Computed properties of Pt3Pd5Si4 (P3m1)

This crystal was built from Pt3Ni5Si4 (P3m1; itself made from Ni2Si by substitution) by replacing Ni by Pd.

Method
We optimised the atoms and lattice with plane-wave PBEsol in VASP, keeping the symmetry. For comparison we relaxed it with the machine-learned potential MACE-MPA-0.

Computing times, on virtual CPUs of a shared server
Method | k-points | One run
PBEsol (VASP) | 10×10×3 | 3.9 min on 1 CPU
r2SCAN (VASP) | 10×10×3 | 8.6 min on 2 CPUs
MACE-MPA-0 | n/a | under 1 s on 1 CPU
One run is the wall time to compute the 12-atom cell from scratch, at fixed geometry with those k-points, plus any analysis of its bands, orbitals and charges, which differs between methods.

The density of states is a broadened average over interpolated bands, and can be 20% or more from the value at the Fermi level itself.

Properties
Method | Formation energy (eV/atom) | Volume per atom (Å³) | Bulk modulus (GPa) | Density of states within 0.4 eV of E_F (states/eV per atom)
PBEsol | −0.650 | 14.89 | n/a | 0.27
MACE-MPA-0 | −0.605 | 15.38 | 151 | n/a

It has no band gap in PBEsol.

Stability
At 0 K, MACE-MPA-0 finds no imaginary vibration in a supercell of 48 atoms.

Structure
The crystal is trigonal, P3m1 (No. 156), with a = 3.953 Å, c = 13.202 Å. Its sites are Si 1c (2/3, 1/3, 0.0853), 1b (1/3, 2/3, 0.3323), 1c (2/3, 1/3, 0.5845), 1b (1/3, 2/3, 0.8319); Pd 1c (2/3, 1/3, 0.3979), 1a (0, 0, 0.0172), 1b (1/3, 2/3, 0.6453), 1c (2/3, 1/3, 0.8970), 1a (0, 0, 0.5202); Pt 1b (1/3, 2/3, 0.1455), 1a (0, 0, 0.2722), 1a (0, 0, 0.7708).